Relaxed structures: PbCO2Cl

Biaxial strain was applied to PbCO2Cl in the (010) plane. Positive strain is tensile. The atoms and the rest of the lattice relaxed, so that the only stress is the imposed one.

PbCO2Cl (C2/m), relaxed in r2SCAN (our DFT code):
{"group": "C2/m", "cell": {"a": 5.933, "b": 5.902, "c": 9.471, "beta": 95.63}, "sites": [["C", "4g", 0, 0.3686, 0], ["Cl", "4i", 0.2282, 0.5, 0.3836], ["O", "8j", 0.0571, 0.2708, 0.8913], ["Pb", "4i", 0.2329, 0, 0.2758]]}

PbCO2Cl (C2/m), relaxed in vdW-DF-C09 (SIESTA):
{"group": "C2/m", "cell": {"a": 5.884, "b": 5.856, "c": 9.366, "beta": 95.83}, "sites": [["C", "4g", 0, 0.3662, 0], ["Cl", "4i", 0.2296, 0.5, 0.3873], ["O", "8j", 0.0622, 0.2647, 0.8891], ["Pb", "4i", 0.216, 0, 0.2782]]}

PbCO2Cl (C2/m), -2% biaxial strain in the (010) plane, relaxed in r2SCAN (our DFT code):
{"group": "C2/m", "cell": {"a": 5.812, "b": 5.983, "c": 9.284, "beta": 95.62}, "sites": [["C", "4g", 0, 0.3703, 0], ["Cl", "4i", 0.2278, 0.5, 0.385], ["O", "8j", 0.0595, 0.2736, 0.8897], ["Pb", "4i", 0.2206, 0, 0.2781]]}

PbCO2Cl (C2/m), -2% biaxial strain in the (010) plane, relaxed in PBEsol (our DFT code):
{"group": "C2/m", "cell": {"a": 5.759, "b": 5.95, "c": 9.183, "beta": 95.64}, "sites": [["C", "4g", 0, 0.37, 0], ["Cl", "4i", 0.2274, 0.5, 0.3862], ["O", "8j", 0.0601, 0.2721, 0.888], ["Pb", "4i", 0.2184, 0, 0.2805]]}

PbCO2Cl (C2/m), -2% biaxial strain in the (010) plane, relaxed in vdW-DF-C09 (SIESTA):
{"group": "C2/m", "cell": {"a": 5.766, "b": 5.942, "c": 9.179, "beta": 95.79}, "sites": [["C", "4g", 0, 0.3681, 0], ["Cl", "4i", 0.2261, 0.5, 0.3871], ["O", "8j", 0.065, 0.2677, 0.8876], ["Pb", "4i", 0.2084, 0, 0.2804]]}

PbCO2Cl (C2/m), -1% biaxial strain in the (010) plane, relaxed in r2SCAN (our DFT code):
{"group": "C2/m", "cell": {"a": 5.871, "b": 5.939, "c": 9.379, "beta": 95.62}, "sites": [["C", "4g", 0, 0.3694, 0], ["Cl", "4i", 0.2284, 0.5, 0.3844], ["O", "8j", 0.0583, 0.2721, 0.8905], ["Pb", "4i", 0.2261, 0, 0.277]]}

PbCO2Cl (C2/m), -1% biaxial strain in the (010) plane, relaxed in PBEsol (our DFT code):
{"group": "C2/m", "cell": {"a": 5.818, "b": 5.904, "c": 9.277, "beta": 95.64}, "sites": [["C", "4g", 0, 0.369, 0], ["Cl", "4i", 0.2284, 0.5, 0.3859], ["O", "8j", 0.0587, 0.2705, 0.8889], ["Pb", "4i", 0.2239, 0, 0.2795]]}

PbCO2Cl (C2/m), -1% biaxial strain in the (010) plane, relaxed in vdW-DF-C09 (SIESTA):
{"group": "C2/m", "cell": {"a": 5.825, "b": 5.897, "c": 9.273, "beta": 95.79}, "sites": [["C", "4g", 0, 0.3671, 0], ["Cl", "4i", 0.2279, 0.5, 0.3873], ["O", "8j", 0.0637, 0.2661, 0.8884], ["Pb", "4i", 0.2121, 0, 0.2793]]}

PbCO2Cl (C2/m), +1% biaxial strain in the (010) plane, relaxed in r2SCAN (our DFT code):
{"group": "C2/m", "cell": {"a": 5.99, "b": 5.876, "c": 9.568, "beta": 95.62}, "sites": [["C", "4g", 0, 0.368, 0], ["Cl", "4i", 0.2266, 0.5, 0.3826], ["O", "8j", 0.0559, 0.2698, 0.8922], ["Pb", "4i", 0.2417, 0, 0.2745]]}

PbCO2Cl (C2/m), +1% biaxial strain in the (010) plane, relaxed in PBEsol (our DFT code):
{"group": "C2/m", "cell": {"a": 5.936, "b": 5.833, "c": 9.464, "beta": 95.64}, "sites": [["C", "4g", 0, 0.3674, 0], ["Cl", "4i", 0.2274, 0.5, 0.3848], ["O", "8j", 0.0559, 0.268, 0.8905], ["Pb", "4i", 0.2385, 0, 0.2772]]}

PbCO2Cl (C2/m), +1% biaxial strain in the (010) plane, relaxed in vdW-DF-C09 (SIESTA):
{"group": "C2/m", "cell": {"a": 5.942, "b": 5.817, "c": 9.46, "beta": 95.79}, "sites": [["C", "4g", 0, 0.3653, 0], ["Cl", "4i", 0.2305, 0.5, 0.387], ["O", "8j", 0.0611, 0.2634, 0.8899], ["Pb", "4i", 0.2195, 0, 0.2768]]}

PbCO2Cl (C2/m), +2% biaxial strain in the (010) plane, relaxed in r2SCAN (our DFT code) (doubtful: two programs disagree under PBEsol):
{"group": "C2/m", "cell": {"a": 6.049, "b": 5.857, "c": 9.663, "beta": 95.62}, "sites": [["C", "4g", 0, 0.3676, 0], ["Cl", "4i", 0.2243, 0.5, 0.3813], ["O", "8j", 0.0549, 0.2691, 0.8931], ["Pb", "4i", 0.249, 0.5, 0.7268]]}

PbCO2Cl (C2/m), +2% biaxial strain in the (010) plane, relaxed in PBEsol (our DFT code) (doubtful: two programs disagree under PBEsol):
{"group": "C2/m", "cell": {"a": 5.994, "b": 5.812, "c": 9.558, "beta": 95.64}, "sites": [["C", "4g", 0, 0.367, 0], ["Cl", "4i", 0.2252, 0.5, 0.3839], ["O", "8j", 0.0545, 0.2671, 0.8913], ["Pb", "4i", 0.2482, 0, 0.276]]}

PbCO2Cl (C2/m), +2% biaxial strain in the (010) plane, relaxed in vdW-DF-C09 (SIESTA):
{"group": "C2/m", "cell": {"a": 6.001, "b": 5.783, "c": 9.554, "beta": 95.79}, "sites": [["C", "4g", 0, 0.3645, 0], ["Cl", "4i", 0.2308, 0.5, 0.3866], ["O", "8j", 0.0596, 0.2621, 0.8907], ["Pb", "4i", 0.2249, 0, 0.2756]]}

PbCO2Cl (C2/m), +2% biaxial strain in the (010) plane, other dimensions held, relaxed in r2SCAN (our DFT code):
{"group": "C2/m", "cell": {"a": 6.049, "b": 5.902, "c": 9.663, "beta": 95.62}, "sites": [["C", "4g", 0, 0.3685, 0], ["Cl", "4i", 0.2238, 0.5, 0.3811], ["O", "8j", 0.0549, 0.2706, 0.8932], ["Pb", "4i", 0.2462, 0.5, 0.7266]]}

PbCO2Cl (C2/m), +2% biaxial strain in the (010) plane, other dimensions held, relaxed in PBEsol (our DFT code):
{"group": "C2/m", "cell": {"a": 5.994, "b": 5.865, "c": 9.558, "beta": 95.64}, "sites": [["C", "4g", 0, 0.368, 0], ["Cl", "4i", 0.2246, 0.5, 0.3837], ["O", "8j", 0.0544, 0.2689, 0.8913], ["Pb", "4i", 0.2484, 0.5, 0.7238]]}

PbCO2Cl (C2/m), +2% biaxial strain in the (010) plane, other dimensions held, relaxed in vdW-DF-C09 (SIESTA):
{"group": "C2/m", "cell": {"a": 6.001, "b": 5.86, "c": 9.554, "beta": 95.79}, "sites": [["C", "4g", 0, 0.366, 0], ["Cl", "4i", 0.2303, 0.5, 0.3861], ["O", "8j", 0.0591, 0.2647, 0.8906], ["Pb", "4i", 0.2263, 0, 0.2755]]}
